Relaxed structures: ThNi2

One point defect at a time was put into ThNi2: Th vacancy; B interstitial. The perfect cell has 24 atoms. Its lattice was held, and the atoms relaxed.

A neutral Th vacancy in ThNi2 (Fd-3m), 24-atom cell, relaxed in r2SCAN:
{"group": "P-43m", "cell": {"a": 7.275}, "sites": [["Ni", "4e", 0.3797, 0.3797, 0.6203], ["Ni", "12i", 0.1327, 0.1327, 0.6161], ["Th", "3c", 0, 0.5, 0.5], ["Th", "4e", 0.1999, 0.1999, 0.1999]]}

A neutral Th vacancy in ThNi2 (Fd-3m), 24-atom cell, relaxed in PBEsol:
{"group": "P-43m", "cell": {"a": 7.212}, "sites": [["Ni", "4e", 0.3794, 0.3794, 0.6206], ["Ni", "12i", 0.1325, 0.1325, 0.616], ["Th", "3c", 0, 0.5, 0.5], ["Th", "4e", 0.2001, 0.2001, 0.2001]]}

A neutral Th vacancy in ThNi2 (Fd-3m), 24-atom cell, relaxed in r2SCAN+rVV10:
{"group": "P-43m", "cell": {"a": 7.243}, "sites": [["Ni", "4e", 0.3796, 0.3796, 0.6204], ["Ni", "12i", 0.1325, 0.1325, 0.6163], ["Th", "3c", 0, 0.5, 0.5], ["Th", "4e", 0.2009, 0.2009, 0.2009]]}

A neutral B interstitial in ThNi2 (Fd-3m), 24-atom cell, relaxed in r2SCAN:
25
Lattice="7.2753 0 0 0 -7.2753 0 0 0 -7.2753" pbc="T T T"
Th 3.627 -3.649 -7.175
Ni 4.575 -6.426 -6.484
Ni 6.421 -4.576 -6.492
Ni 0.849 -2.7 -6.484
Ni 2.7 -0.854 -6.492
Th 1.729 -5.546 -5.604
Th 5.445 -1.83 -5.416
Ni 4.868 -4.7 -4.757
Ni 2.576 -2.407 -4.757
Ni 6.421 -6.435 -4.633
Ni 0.84 -0.854 -4.633
B 3.366 -3.91 -3.969
Th 3.626 -7.118 -3.706
Th 0.157 -3.649 -3.706
Ni 0.849 -6.426 -2.758
Ni 4.522 -2.753 -2.81
Ni 6.33 -0.945 -2.806
Ni 2.576 -4.699 -2.466
Th 5.446 -5.358 -1.887
Th 1.917 -1.829 -1.887
Ni 6.33 -2.749 -1.002
Ni 4.526 -0.945 -1.002
Ni 2.7 -6.434 -0.912
Ni 0.841 -4.575 -0.912
Th 7.172 -0.103 -0.161

A neutral B interstitial in ThNi2 (Fd-3m), 24-atom cell, relaxed in PBEsol:
25
Lattice="7.2121 0 0 0 -7.2121 0 0 0 -7.2121" pbc="T T T"
Th 3.595 -3.617 -7.131
Ni 4.541 -6.371 -6.428
Ni 6.369 -4.534 -6.436
Ni 0.841 -2.671 -6.428
Ni 2.678 -0.843 -6.436
Th 1.734 -5.478 -5.536
Th 5.395 -1.817 -5.386
Ni 4.824 -4.662 -4.719
Ni 2.55 -2.388 -4.719
Ni 6.369 -6.379 -4.591
Ni 0.833 -0.843 -4.591
B 3.337 -3.875 -3.931
Th 3.595 -7.074 -3.674
Th 0.138 -3.617 -3.674
Ni 4.486 -2.726 -2.783
Ni 6.274 -0.938 -2.783
Ni 0.841 -6.371 -2.729
Ni 2.55 -4.662 -2.445
Th 5.395 -5.33 -1.875
Th 1.882 -1.817 -1.875
Ni 6.274 -2.726 -0.995
Ni 4.487 -0.938 -0.995
Ni 2.678 -6.379 -0.9
Ni 0.833 -4.534 -0.9
Th 7.125 -0.087 -0.144

A neutral B interstitial in ThNi2 (Fd-3m), 24-atom cell, relaxed in r2SCAN+rVV10:
{"group": "R3m", "cell": {"a": 10.243, "c": 12.545}, "sites": [["B", "3a", 0, 0, 0.537], ["Ni", "3a", 0, 0, 0.378], ["Ni", "9b", 0.105, 0.2101, 0.5412], ["Ni", "9b", 0.1653, 0.0826, 0.2125], ["Ni", "9b", 0.1707, 0.3414, 0.7126], ["Ni", "18c", 0.0075, 0.248, 0.8769], ["Th", "3a", 0, 0, 0.0132], ["Th", "3a", 0, 0, 0.7613], ["Th", "9b", 0.1713, 0.3426, 0.0802], ["Th", "9b", 0.174, 0.348, 0.3275]]}
